Relaxed structures: Cu2C3S3

Hydrostatic pressure was applied to Cu2C3S3. The atoms and the lattice relaxed at each pressure.

Cu2C3S3 (P-1), relaxed in r2SCAN (VASP):
{"group": "P-1", "cell": {"a": 3.876, "b": 8.234, "c": 8.316, "alpha": 63.45, "beta": 83.7, "gamma": 83.5}, "sites": [["C", "2i", 0.3055, 0.5929, 0.0901], ["C", "2i", 0.3805, 0.6835, 0.9037], ["C", "2i", 0.4285, 0.4109, 0.1851], ["Cu", "1a", 0, 0, 0], ["Cu", "1f", 0.5, 0, 0.5], ["Cu", "2i", 0.2062, 0.6283, 0.4755], ["S", "2i", 0.0433, 0.7063, 0.198], ["S", "2i", 0.2361, 0.9116, 0.7847], ["S", "2i", 0.355, 0.2997, 0.4206]]}

Cu2C3S3 (P-1), at 3 GPa, relaxed in r2SCAN (VASP):
{"group": "P-1", "cell": {"a": 3.751, "b": 8.043, "c": 8.201, "alpha": 64.49, "beta": 85.5, "gamma": 86.44}, "sites": [["C", "2i", 0.3002, 0.5923, 0.0897], ["C", "2i", 0.3913, 0.6854, 0.9048], ["C", "2i", 0.4122, 0.4083, 0.1835], ["Cu", "1a", 0, 0, 0], ["Cu", "1f", 0.5, 0, 0.5], ["Cu", "2i", 0.2223, 0.6278, 0.4749], ["S", "2i", 0.0387, 0.705, 0.1981], ["S", "2i", 0.2622, 0.9156, 0.7878], ["S", "2i", 0.3246, 0.2954, 0.4175]]}

Cu2C3S3 (P-1), at 3 GPa, relaxed in PBEsol (VASP):
{"group": "P-1", "cell": {"a": 3.671, "b": 8.138, "c": 8.141, "alpha": 63.84, "beta": 84.32, "gamma": 86.1}, "sites": [["C", "2i", 0.2897, 0.0887, 0.5925], ["C", "2i", 0.3768, 0.9019, 0.6858], ["C", "2i", 0.4154, 0.1851, 0.4083], ["Cu", "1a", 0, 0, 0], ["Cu", "1e", 0.5, 0.5, 0], ["Cu", "2i", 0.2174, 0.4749, 0.6212], ["S", "2i", 0.0155, 0.1952, 0.7054], ["S", "2i", 0.2265, 0.7814, 0.9151], ["S", "2i", 0.3336, 0.4208, 0.2954]]}

Cu2C3S3 (P-1), at 6 GPa, relaxed in r2SCAN (VASP):
{"group": "P-1", "cell": {"a": 3.668, "b": 7.803, "c": 8.122, "alpha": 114.85, "beta": 94.43, "gamma": 91.38}, "sites": [["C", "2i", 0.299, 0.5889, 0.9069], ["C", "2i", 0.3867, 0.4012, 0.8176], ["C", "2i", 0.4164, 0.6891, 0.0911], ["Cu", "1a", 0, 0, 0], ["Cu", "1f", 0.5, 0, 0.5], ["Cu", "2i", 0.2537, 0.6239, 0.5182], ["S", "2i", 0.0458, 0.6975, 0.7926], ["S", "2i", 0.2743, 0.2818, 0.5841], ["S", "2i", 0.3305, 0.9252, 0.2027]]}

Cu2C3S3 (P-1), at 6 GPa, relaxed in PBEsol (VASP):
{"group": "P-1", "cell": {"a": 3.561, "b": 7.832, "c": 7.951, "alpha": 115.65, "beta": 94.3, "gamma": 95.23}, "sites": [["C", "2i", 0.29, 0.5784, 0.8989], ["C", "2i", 0.3517, 0.3874, 0.8158], ["C", "2i", 0.4447, 0.6934, 0.0853], ["Cu", "1a", 0, 0, 0], ["Cu", "1f", 0.5, 0, 0.5], ["Cu", "2i", 0.2739, 0.6107, 0.4947], ["S", "2i", 0.0345, 0.6735, 0.7731], ["S", "2i", 0.2112, 0.254, 0.5767], ["S", "2i", 0.4227, 0.9363, 0.1883]]}

Cu2C3S3 (P-1), at 9 GPa, relaxed in r2SCAN (VASP):
{"group": "P-1", "cell": {"a": 3.563, "b": 7.828, "c": 7.972, "alpha": 115.73, "beta": 94.49, "gamma": 95.02}, "sites": [["C", "2i", 0.2902, 0.5786, 0.8998], ["C", "2i", 0.3532, 0.3881, 0.8163], ["C", "2i", 0.4429, 0.6927, 0.0856], ["Cu", "1a", 0, 0, 0], ["Cu", "1f", 0.5, 0, 0.5], ["Cu", "2i", 0.2739, 0.6111, 0.4956], ["S", "2i", 0.0377, 0.6752, 0.7747], ["S", "2i", 0.2144, 0.2552, 0.5779], ["S", "2i", 0.4119, 0.9346, 0.19]]}

Cu2C3S3 (P-1), at 9 GPa, relaxed in PBEsol (VASP):
{"group": "P-1", "cell": {"a": 3.487, "b": 7.819, "c": 7.856, "alpha": 115.73, "beta": 93.59, "gamma": 96.54}, "sites": [["C", "2i", 0.2863, 0.5761, 0.8976], ["C", "2i", 0.3383, 0.3838, 0.8155], ["C", "2i", 0.4543, 0.6945, 0.084], ["Cu", "1a", 0, 0, 0], ["Cu", "1f", 0.5, 0, 0.5], ["Cu", "2i", 0.286, 0.6127, 0.495], ["S", "2i", 0.0286, 0.6687, 0.7701], ["S", "2i", 0.184, 0.2453, 0.5754], ["S", "2i", 0.4507, 0.9391, 0.1842]]}

Cu2C3S3 (P-1), at 12 GPa, relaxed in r2SCAN (VASP):
{"group": "P-1", "cell": {"a": 3.494, "b": 7.825, "c": 7.892, "alpha": 115.92, "beta": 93.93, "gamma": 96.01}, "sites": [["C", "2i", 0.2868, 0.5766, 0.8986], ["C", "2i", 0.3423, 0.3851, 0.8159], ["C", "2i", 0.451, 0.6937, 0.0847], ["Cu", "1a", 0, 0, 0], ["Cu", "1f", 0.5, 0, 0.5], ["Cu", "2i", 0.2839, 0.612, 0.4954], ["S", "2i", 0.0323, 0.6707, 0.7719], ["S", "2i", 0.1919, 0.2479, 0.5764], ["S", "2i", 0.4368, 0.9371, 0.1868]]}

Cu2C3S3 (P-1), at 12 GPa, relaxed in PBEsol (VASP):
{"group": "P-1", "cell": {"a": 3.435, "b": 7.793, "c": 7.801, "alpha": 115.77, "beta": 93.29, "gamma": 97.22}, "sites": [["C", "2i", 0.2836, 0.5754, 0.8971], ["C", "2i", 0.3312, 0.3822, 0.8153], ["C", "2i", 0.4584, 0.6954, 0.0838], ["Cu", "1a", 0, 0, 0], ["Cu", "1f", 0.5, 0, 0.5], ["Cu", "2i", 0.2933, 0.6142, 0.496], ["S", "2i", 0.024, 0.6671, 0.7687], ["S", "2i", 0.1688, 0.2411, 0.5749], ["S", "2i", 0.4628, 0.941, 0.1833]]}
